Computed properties of Au3InSb2 (Cmcm)

Au3InSb2 was derived from Au3InBi2 (Cmcm) by replacing Bi by Sb.

r2SCAN: meta-GGA DFT (VASP), gave the structure
HSE06: hybrid DFT (VASP), at the r2SCAN geometry
PBEsol: plane-wave DFT (VASP), relaxed for itself
PET-OMat-S: machine-learned potential, relaxed for itself

Computing times, on virtual CPUs of a shared Intel Xeon server
Method | k-points | One run
r2SCAN (VASP) | 5×5×6 | not given
r2SCAN (GPAW) | 5×5×6 | 17 min on 8 CPUs
PBEsol (VASP) | 5×5×6 | not given
rSCAN (VASP) | 5×5×6 | not given
HSE06 (VASP) | 6×6×6 | not given
PET-OMat-S | n/a | under 1 s on 1 CPU
One run is the wall time to compute the 12-atom cell from scratch, at fixed geometry with those k-points, plus any analysis of its bands, orbitals and charges, which differs between methods. HSE06 (VASP) takes its exact exchange from every second k-point along each axis.

HSE06 tends to make a metal's bands too wide and its moments too large, so a GGA is often nearer to measurement. The density of states is a broadened average over interpolated bands, and can be 20% or more from the value at the Fermi level itself. The k-mesh alone can make changes of about 3% in the density of states, so its trend here is hardly resolved.

The crystal is orthorhombic (Cmcm). Its primitive cell in POSCAR format:
Au3InSb2
1.0
6.5907 -3.7985 0
6.5907 3.7985 0
0 0 5.5862
In Au Sb
2 6 4
Direct
0.6674 0.3326 0.25
0.3326 0.6674 0.75
0 0 0
0 0 0.5
0.3351 0.3351 0
0.6649 0.6649 0
0.6649 0.6649 0.5
0.3351 0.3351 0.5
0.3358 0.9927 0.25
0.6642 0.0073 0.75
0.9927 0.3358 0.75
0.0073 0.6642 0.25

Property | r2SCAN | HSE06 | PBEsol | PET-OMat-S
Formation energy (eV/atom) | −0.106 | n/a | −0.121 | −0.123
Volume per atom (Å³) | 23.31 | n/a | 22.74 | 24.06
Bulk modulus (GPa) | n/a | n/a | n/a | 76
Density of states within 0.4 eV of E_F (states/eV per atom) | 0.36 | 0.31 | 0.37 | n/a

It has no band gap in r2SCAN. It has none in HSE06 either.

At 0 K, PET-OMat-S finds no imaginary vibration in a supercell of 24 atoms.